Relaxed structures: TiPd3

In TiPd3, one Ti atom in 8 was replaced by Na, Fe or Au. All runs used one cell of 32 atoms, in which the atoms and the lattice relaxed.

TiPd3 (Pm-3m), relaxed in vdW-DF3-opt1 (Quantum ESPRESSO):
{"group": "Pm-3m", "cell": {"a": 3.881}, "sites": [["Pd", "3c", 0, 0.5, 0.5], ["Ti", "1a", 0, 0, 0]]}

Na substituting for Ti in TiPd3 (Pm-3m), 1 in 8, relaxed in r2SCAN (our DFT code):
{"group": "Pm-3m", "cell": {"a": 7.804}, "sites": [["Na", "1a", 0, 0, 0], ["Pd", "12i", 0, 0.2556, 0.2556], ["Pd", "12j", 0.2513, 0.2513, 0.5], ["Ti", "1b", 0.5, 0.5, 0.5], ["Ti", "3c", 0, 0.5, 0.5], ["Ti", "3d", 0, 0, 0.5]]}

Na substituting for Ti in TiPd3 (Pm-3m), 1 in 8, relaxed in PBEsol (our DFT code):
{"group": "Pm-3m", "cell": {"a": 7.751}, "sites": [["Na", "1a", 0, 0, 0], ["Pd", "12i", 0, 0.2553, 0.2553], ["Pd", "12j", 0.2512, 0.2512, 0.5], ["Ti", "1b", 0.5, 0.5, 0.5], ["Ti", "3c", 0, 0.5, 0.5], ["Ti", "3d", 0, 0, 0.5]]}

Na substituting for Ti in TiPd3 (Pm-3m), 1 in 8, relaxed in HSE06 (our DFT code):
{"group": "Pm-3m", "cell": {"a": 7.793}, "sites": [["Na", "1a", 0, 0, 0], ["Pd", "12i", 0, 0.2562, 0.2562], ["Pd", "12j", 0.2515, 0.2515, 0.5], ["Ti", "1b", 0.5, 0.5, 0.5], ["Ti", "3c", 0, 0.5, 0.5], ["Ti", "3d", 0, 0, 0.5]]}

Na substituting for Ti in TiPd3 (Pm-3m), 1 in 8, relaxed in HSE12s (our DFT code):
{"group": "Pm-3m", "cell": {"a": 7.783}, "sites": [["Na", "1a", 0, 0, 0], ["Pd", "12i", 0, 0.2564, 0.2564], ["Pd", "12j", 0.2516, 0.2516, 0.5], ["Ti", "1b", 0.5, 0.5, 0.5], ["Ti", "3c", 0, 0.5, 0.5], ["Ti", "3d", 0, 0, 0.5]]}

Fe substituting for Ti in TiPd3 (Pm-3m), 1 in 8, spin-polarized, relaxed in r2SCAN (our DFT code):
{"group": "Pm-3m", "cell": {"a": 7.778}, "sites": [["Fe", "1a", 0, 0, 0], ["Pd", "12i", 0, 0.2505, 0.2505], ["Pd", "12j", 0.2501, 0.2501, 0.5], ["Ti", "1b", 0.5, 0.5, 0.5], ["Ti", "3c", 0, 0.5, 0.5], ["Ti", "3d", 0, 0, 0.5]]}

Fe substituting for Ti in TiPd3 (Pm-3m), 1 in 8, spin-polarized, relaxed in PBEsol (our DFT code):
{"group": "Pm-3m", "cell": {"a": 7.725}, "sites": [["Fe", "1a", 0, 0, 0], ["Pd", "12i", 0, 0.2502, 0.2502], ["Pd", "12j", 0.25, 0.25, 0.5], ["Ti", "1b", 0.5, 0.5, 0.5], ["Ti", "3c", 0, 0.5, 0.5], ["Ti", "3d", 0, 0, 0.5]]}

Fe substituting for Ti in TiPd3 (Pm-3m), 1 in 8, spin-polarized, relaxed in HSE06 (our DFT code):
{"group": "Pm-3m", "cell": {"a": 7.767}, "sites": [["Fe", "1a", 0, 0, 0], ["Pd", "12i", 0, 0.251, 0.251], ["Pd", "12j", 0.2503, 0.2503, 0.5], ["Ti", "1b", 0.5, 0.5, 0.5], ["Ti", "3c", 0, 0.5, 0.5], ["Ti", "3d", 0, 0, 0.5]]}

Fe substituting for Ti in TiPd3 (Pm-3m), 1 in 8, spin-polarized, relaxed in HSE12s (our DFT code):
{"group": "Pm-3m", "cell": {"a": 7.757}, "sites": [["Fe", "1a", 0, 0, 0], ["Pd", "12i", 0, 0.2512, 0.2512], ["Pd", "12j", 0.2504, 0.2504, 0.5], ["Ti", "1b", 0.5, 0.5, 0.5], ["Ti", "3c", 0, 0.5, 0.5], ["Ti", "3d", 0, 0, 0.5]]}

Au substituting for Ti in TiPd3 (Pm-3m), 1 in 8, relaxed in r2SCAN (our DFT code):
{"group": "Pm-3m", "cell": {"a": 7.806}, "sites": [["Au", "1a", 0, 0, 0], ["Pd", "12i", 0, 0.2551, 0.2551], ["Pd", "12j", 0.2509, 0.2509, 0.5], ["Ti", "1b", 0.5, 0.5, 0.5], ["Ti", "3c", 0, 0.5, 0.5], ["Ti", "3d", 0, 0, 0.5]]}

Au substituting for Ti in TiPd3 (Pm-3m), 1 in 8, relaxed in PBEsol (our DFT code):
{"group": "Pm-3m", "cell": {"a": 7.751}, "sites": [["Au", "1a", 0, 0, 0], ["Pd", "12i", 0, 0.2546, 0.2546], ["Pd", "12j", 0.2508, 0.2508, 0.5], ["Ti", "1b", 0.5, 0.5, 0.5], ["Ti", "3c", 0, 0.5, 0.5], ["Ti", "3d", 0, 0, 0.5]]}

Au substituting for Ti in TiPd3 (Pm-3m), 1 in 8, relaxed in vdW-DF3-opt1 (Quantum ESPRESSO):
{"group": "Pm-3m", "cell": {"a": 7.781}, "sites": [["Au", "1a", 0, 0, 0], ["Pd", "12i", 0, 0.2548, 0.2548], ["Pd", "12j", 0.2508, 0.2508, 0.5], ["Ti", "1b", 0.5, 0.5, 0.5], ["Ti", "3c", 0, 0.5, 0.5], ["Ti", "3d", 0, 0, 0.5]]}

Au substituting for Ti in TiPd3 (Pm-3m), 1 in 8, relaxed in HSE06 (our DFT code):
{"group": "Pm-3m", "cell": {"a": 7.794}, "sites": [["Au", "1a", 0, 0, 0], ["Pd", "12i", 0, 0.2557, 0.2557], ["Pd", "12j", 0.2512, 0.2512, 0.5], ["Ti", "1b", 0.5, 0.5, 0.5], ["Ti", "3c", 0, 0.5, 0.5], ["Ti", "3d", 0, 0, 0.5]]}

Au substituting for Ti in TiPd3 (Pm-3m), 1 in 8, relaxed in HSE12s (our DFT code):
{"group": "Pm-3m", "cell": {"a": 7.784}, "sites": [["Au", "1a", 0, 0, 0], ["Pd", "12i", 0, 0.256, 0.256], ["Pd", "12j", 0.2513, 0.2513, 0.5], ["Ti", "1b", 0.5, 0.5, 0.5], ["Ti", "3c", 0, 0.5, 0.5], ["Ti", "3d", 0, 0, 0.5]]}
